Ni2AsBr (P-4m2)

The starting structure is that of PtS (P4_2/mmc), with S replaced by equal parts of As and Br and Pt replaced by Ni in one ordered arrangement.

PBEsol: plane-wave DFT (our DFT code), gave the structure
AM05+U: plane-wave DFT (VASP; U = 5.3 eV on Ni d), relaxed for itself
MACE-MPA-0: machine-learned potential, relaxed for itself

Computing times, on virtual CPUs of a shared Intel Xeon (Granite Rapids) server
Method | k-points | One run
PBEsol (our DFT code) | 8×8×4 | 33 s on 1 CPU
AM05+U (VASP) | 8×8×4 | not given
r2SCAN (our DFT code) | 8×8×4 | 28 s on 1 CPU
MACE-MPA-0 | n/a | under 1 s on 1 CPU
One run is the wall time to compute the 4-atom cell from scratch, at fixed geometry with those k-points, plus any analysis of its bands, orbitals and charges, which differs between methods.

A machine-learned potential finds that this structure, once disturbed, distorts and gains at least 6 meV per atom. The properties listed below are for a state with no moment on Ni. The formation energy's elemental references include the Br2 molecule.

The crystal is tetragonal (P-4m2). Its primitive cell in JSON:
{"lattice_angstrom": [[3.2654, 0.0, 0.0], [0.0, 0.0, -3.2654], [0.0, 6.6899, 0.0]], "species": ["Ni", "Ni", "As", "Br"], "fractional": [[0.5, 0.0, 0.2336], [0.0, 0.5, 0.7664], [0.0, 0.0, 0.0], [0.0, 0.0, 0.5]]}

Ni has 2 As at 2.26 and 2 Br at 2.42 Å.

At 0 K, PBEsol finds no imaginary vibration at the zone centre, though MACE-MPA-0 finds a vibration that is very soft or unstable.

Property | PBEsol | AM05+U | MACE-MPA-0
Band gap (eV) | 0.00 | 0.17 | n/a
Formation energy (eV/atom) | −0.002 | n/a | −0.042
Volume per atom (Å³) | 17.83 | 17.59 | 19.00
Bulk modulus (GPa) | 82 | n/a | 47
Highest TO phonon at Γ (cm⁻¹) | 326 | n/a | 234

It has no band gap in PBEsol.